Sc5GeSeS4 (C2/m)

Sc5GeSeS4 was modelled from Sc5GeSe5 (C2/m) by replacing 80% of the Se by S in an ordered pattern.

How was it computed?
The geometry is from r2SCAN (500 eV cutoff) under symmetry constraints. Values from the hybrid HSE12s and PBEsol follow a separate relaxation.

Computing times, on virtual CPUs of a shared AMD EPYC server
Method | k-points | One run
r2SCAN | 7×7×5 | 2.2 min on 1 CPU
PBEsol | 7×7×5 | 64 s on 1 CPU
HSE12s | 7×7×5 | 98 s on 8 CPUs
One run is the wall time to compute the 11-atom cell from scratch, at fixed geometry with those k-points, plus any analysis of its bands, orbitals and charges, which differs between methods.

The formation energy's elemental references include the S8 molecule. HSE12s tends to make a metal's bands too wide and its moments too large, so a GGA is often nearer to measurement. HSE12s is a refit of the screened hybrid HSE06, with more exact exchange of half the range. The density of states is a broadened average over interpolated bands, and can be 20% or more from the value at the Fermi level itself.

Where are the atoms?
The crystal is monoclinic (C2/m). Its primitive cell in extended XYZ format, in Å:
11
Lattice="5.9526 -2.6299 -0.0128 5.9526 2.6299 -0.0128 -2.3739 0 7.1335" pbc="T T T"
Sc 0 0 0
Sc 2.352 0 4.743
Sc 7.179 0 2.365
Sc 3.599 0 1.194
Sc 5.933 0 5.914
Ge 5.953 0 -0.013
Se 4.766 0 3.554
S 1.262 0 2.353
S 8.269 0 4.755
S 0.035 0 5.999
S 9.497 0 1.109

What is known of its stability?
At 0 K, PBEsol finds no imaginary vibration at the zone centre.

What does the calculation predict?
Property | Method and value
Formation energy (eV/atom) | r2SCAN gives −1.971, PBEsol gives −1.788
Volume per atom (Å³) | r2SCAN gives 20.29, HSE12s gives 20.18, PBEsol gives 19.49
Bulk modulus (GPa) | r2SCAN gives 81, PBEsol gives 81
Density of states within 0.4 eV of E_F (states/eV per atom) | r2SCAN gives 0.22, HSE12s gives 0.18, PBEsol gives 0.21
Shear modulus (GPa) | r2SCAN gives 57, PBEsol gives 55
Debye temperature from elasticity (K) | r2SCAN gives 468, PBEsol gives 461

It has no band gap in r2SCAN, and the states at the Fermi level are mainly Sc d. It has none in HSE12s either.